Crystal record: Mn2TlS2 (I4/mmm)

Mn2TlS2 was modelled from Ni2TlS2 (I4/mmm) by replacing Ni by Mn.

How was it computed?
The geometry is from PBEsol (Quantum ESPRESSO, 45 Ry cutoff) under symmetry constraints. Values from the machine-learned potential PET-OMat-S and rev-vdW-DF2 (VASP) follow a separate relaxation.

Computing times, on virtual CPUs of a shared Intel Xeon server
Method | k-points | One run
PBEsol (Quantum ESPRESSO) | 11×11×11 | 2.6 min on 8 CPUs
rev-vdW-DF2 (VASP) | 11×11×11 | not given
PET-OMat-S | n/a | under 1 s on 1 CPU
One run is the wall time to compute the 5-atom cell from scratch, at fixed geometry with those k-points, plus any analysis of its bands, orbitals and charges, which differs between methods.

The formation energy's elemental references include antiferromagnetic fcc Mn and the S8 molecule. The density of states is a broadened average over interpolated bands, and can be 20% or more from the value at the Fermi level itself. Bulk Mn2TlS2 was computed with parallel spins. At its relaxed geometry under PBEsol, the lower of two antiparallel starts ends within 15 meV per magnetic atom, so the true order is left open.

Where are the atoms?
The crystal is tetragonal (I4/mmm). Its primitive cell in POSCAR format:
Mn2TlS2
1.0
3.6292 0 0
0 3.6292 0
1.8146 1.8146 6.5159
S Mn Tl
2 2 1
Direct
0.6557 0.6557 0.6886
0.3443 0.3443 0.3114
0.75 0.25 0.5
0.25 0.75 0.5
0 0 0

What does the calculation predict?
Property | Method and value
Formation energy (eV/atom) | PBEsol gives −0.471, PET-OMat-S gives −0.413, rev-vdW-DF2 gives −0.494
Spin moment per atom (μB) | PBEsol gives 0.27, rev-vdW-DF2 gives 0.31
Volume per atom (Å³) | PBEsol gives 17.16, PET-OMat-S gives 19.02, rev-vdW-DF2 gives 17.72
Bulk modulus (GPa) | PET-OMat-S gives 34
Density of states at E_F (states/eV per atom) | PBEsol gives 0.82, rev-vdW-DF2 gives 0.80

It has no band gap in PBEsol, and the states at the Fermi level are mainly Mn d.

What is known of its stability?
At 0 K, PBEsol in the program VASP finds no imaginary vibration at the zone centre.